ZrRuC (P-62m)

The starting structure is that of ZrRuSi (P-62m), with Si replaced by C.

We optimised the atoms and lattice with plane-wave PBE in VASP, keeping the symmetry. For comparison we relaxed it with the machine-learned potential PET-OMat-S.

Computing times, on virtual CPUs of a shared server
Method | k-points | One run
PBE (VASP) | 6×6×10 | 2.6 min on 1 CPU
r2SCAN (VASP) | 6×6×10 | 2 min on 4 CPUs
PET-OMat-S | n/a | under 1 s on 1 CPU
One run is the wall time to compute the 9-atom cell from scratch, at fixed geometry with those k-points, plus any analysis of its bands, orbitals and charges, which differs between methods.

The density of states is a broadened average over interpolated bands, and can be 20% or more from the value at the Fermi level itself. The formation energy's elemental references include diamond-cubic C.

{"space_group": "P-62m (No. 189)", "abc_angstrom": [6.329, 6.329, 3.307], "angles": [90, 90, 120], "sites": [["C", "1b", 0, 0, 0.5], ["C", "2c", 0.3333, 0.6667, 0], ["Zr", "3g", 0, 0.5865, 0.5], ["Ru", "3f", 0, 0.2388, 0]]}

Property | PBE | PET-OMat-S
Formation energy (eV/atom) | −0.315 | −0.311
Volume per atom (Å³) | 12.74 | 12.81
Bulk modulus (GPa) | 248 | 229
Density of states at E_F (states/eV per atom) | 0.51 | n/a
Shear modulus (GPa) | 123 | 132
Highest phonon at Γ (cm⁻¹) | 407 | 420

It has no band gap in PBE, and the states at the Fermi level are mainly Ru d and Zr d.

At 0 K, PBE finds no imaginary vibration at the zone centre.